Computed properties of Ga4In4As3PSb4 (P3m1)

This crystal was modelled from GaAlAsSb (P3m1; itself made from GaAs by substitution) by replacing Al by In, then replacing 25% of the As by P in an ordered pattern.

VASP relaxed the cell in PBE, with PBE PAW potentials (P, Ga_d, As, In_d, Sb), a 450 eV cutoff, Gaussian smearing of 0.02 eV. That geometry also served for the hybrid B3LYP (VASP). A copy was also relaxed with the machine-learned potential PET-OMat-S+D3(BJ).

Computing times, on virtual CPUs of a shared server
Method | k-points | One run
PBE (VASP) | 4×3×3 | 4.9 min on 2 CPUs
B3LYP (VASP) | 2×2×2 | 5.9 min on 6 CPUs
PET-OMat-S+D3(BJ) | n/a | under 1 s on 1 CPU
One run is the wall time to compute the 16-atom cell from scratch, at fixed geometry with those k-points, plus any analysis of its bands, orbitals and charges, which differs between methods.

The formation energy's elemental references include orthorhombic P.

Band gap (eV): PBE gives 0.00, B3LYP gives 0.45
Formation energy (eV/atom): PBE gives −0.189, PET-OMat-S+D3(BJ) gives −0.132
Volume per atom (Å³): PBE gives 29.41, PET-OMat-S+D3(BJ) gives 28.30
Bulk modulus (GPa): PET-OMat-S+D3(BJ) gives 52

It has no band gap in PBE.

At 0 K, PET-OMat-S+D3(BJ) finds no imaginary vibration at the zone centre.

The crystal is trigonal (P3m1). Its primitive cell in extended XYZ format, in Å:
16
Lattice="0 0 7.1658 8.7082 0 0 -4.3541 7.5415 0" pbc="T T T"
In 2.13 1.284 3.477
In 0 4.973 3.477
In 6.579 1.284 3.477
In 4.354 5.028 3.473
Ga 0 2.514 0.187
Ga -2.175 6.286 0.087
Ga 4.354 2.512 0.087
Ga 2.175 6.286 0.087
P 0 2.514 2.596
As -2.17 6.289 2.587
As 4.354 2.505 2.587
As 2.17 6.289 2.587
Sb 2.158 1.268 6.353
Sb 0 5.006 6.353
Sb 6.55 1.268 6.353
Sb 4.354 5.028 6.337